Relaxed structures: ScIn4N5

In ScIn4N5, every In atom was replaced by Al, Ga or Y. Each began in the structure of ScIn4N5, and the atoms and the lattice relaxed within its symmetry.

ScIn4N5 (I4/m), relaxed in HSE06:
{"group": "I4/m", "cell": {"a": 7.281, "c": 4.629}, "sites": [["In", "8h", 0.098, 0.7005, 0.5], ["N", "2b", 0, 0, 0.5], ["N", "8h", 0.0979, 0.7035, 0], ["Sc", "2a", 0, 0, 0]]}

ScAl4N5 (I4/m), relaxed in PBEsol:
{"group": "I4/m", "cell": {"a": 6.519, "c": 4.206}, "sites": [["Al", "8h", 0.1005, 0.6984, 0.5], ["N", "2b", 0, 0, 0.5], ["N", "8h", 0.1071, 0.6881, 0], ["Sc", "2a", 0, 0, 0]]}

ScAl4N5 (I4/m), relaxed in r2SCAN:
{"group": "I4/m", "cell": {"a": 6.519, "c": 4.209}, "sites": [["Al", "8h", 0.1003, 0.6982, 0.5], ["N", "2b", 0, 0, 0.5], ["N", "8h", 0.1075, 0.6876, 0], ["Sc", "2a", 0, 0, 0]]}

ScGa4N5 (I4/m), relaxed in PBEsol:
{"group": "I4/m", "cell": {"a": 6.705, "c": 4.365}, "sites": [["Ga", "8h", 0.0981, 0.6996, 0.5], ["N", "2b", 0, 0, 0.5], ["N", "8h", 0.1073, 0.6907, 0], ["Sc", "2a", 0, 0, 0]]}

ScY4N5 (I4/m), relaxed in PBEsol:
{"group": "I4/m", "cell": {"a": 7.561, "c": 4.796}, "sites": [["N", "2b", 0, 0, 0.5], ["N", "8h", 0.0965, 0.7087, 0], ["Sc", "2a", 0, 0, 0], ["Y", "8h", 0.1006, 0.702, 0.5]]}

ScY4N5 (I4/m), relaxed in r2SCAN:
{"group": "I4/m", "cell": {"a": 7.62, "c": 4.835}, "sites": [["N", "2b", 0, 0, 0.5], ["N", "8h", 0.0964, 0.7088, 0], ["Sc", "2a", 0, 0, 0], ["Y", "8h", 0.1009, 0.7022, 0.5]]}

ScY4N5 (I4/m), held on the lattice of ScIn4N5, relaxed in HSE06:
{"group": "I4/m", "cell": {"a": 7.281, "c": 4.629}, "sites": [["N", "2b", 0, 0, 0.5], ["N", "8h", 0.0959, 0.7096, 0], ["Sc", "2a", 0, 0, 0], ["Y", "8h", 0.0996, 0.7018, 0.5]]}

ScY4N5 (I4/m), held on the lattice of ScIn4N5, relaxed in PBEsol:
{"group": "I4/m", "cell": {"a": 7.283, "c": 4.639}, "sites": [["N", "2b", 0, 0, 0.5], ["N", "8h", 0.0962, 0.7094, 0], ["Sc", "2a", 0, 0, 0], ["Y", "8h", 0.0994, 0.7016, 0.5]]}

ScY4N5 (I4/m), held on the lattice of ScIn4N5, relaxed in r2SCAN:
{"group": "I4/m", "cell": {"a": 7.304, "c": 4.646}, "sites": [["N", "2b", 0, 0, 0.5], ["N", "8h", 0.0959, 0.7096, 0], ["Sc", "2a", 0, 0, 0], ["Y", "8h", 0.0996, 0.7018, 0.5]]}
